Relaxed structures: RbMnF3

In RbMnF3, every Rb atom was replaced by K or Cs. Each began in the structure of RbMnF3, and the atoms and the lattice relaxed within its symmetry.

RbMnF3 (Pm-3m), spin-polarized, relaxed in PBEsol (Quantum ESPRESSO):
{"group": "Pm-3m", "cell": {"a": 4.207}, "sites": [["F", "3c", 0, 0.5, 0.5], ["Mn", "1b", 0.5, 0.5, 0.5], ["Rb", "1a", 0, 0, 0]]}

RbMnF3 (Pm-3m), spin-polarized, relaxed in PBE+U (SIESTA):
{"group": "Pm-3m", "cell": {"a": 4.31}, "sites": [["F", "3c", 0, 0.5, 0.5], ["Mn", "1b", 0.5, 0.5, 0.5], ["Rb", "1a", 0, 0, 0]]}

CsMnF3 (Pm-3m), spin-polarized, relaxed in PBEsol (Quantum ESPRESSO):
{"group": "Pm-3m", "cell": {"a": 4.285}, "sites": [["Cs", "1a", 0, 0, 0], ["F", "3c", 0, 0.5, 0.5], ["Mn", "1b", 0.5, 0.5, 0.5]]}

CsMnF3 (Pm-3m), spin-polarized, relaxed in PBE+U (SIESTA):
{"group": "Pm-3m", "cell": {"a": 4.388}, "sites": [["Cs", "1a", 0, 0, 0], ["F", "3c", 0, 0.5, 0.5], ["Mn", "1b", 0.5, 0.5, 0.5]]}

CsMnF3 (Pm-3m), held on the lattice of RbMnF3, spin-polarized, relaxed in PBEsol (Quantum ESPRESSO):
{"group": "Pm-3m", "cell": {"a": 4.207}, "sites": [["Cs", "1a", 0, 0, 0], ["F", "3c", 0, 0.5, 0.5], ["Mn", "1b", 0.5, 0.5, 0.5]]}
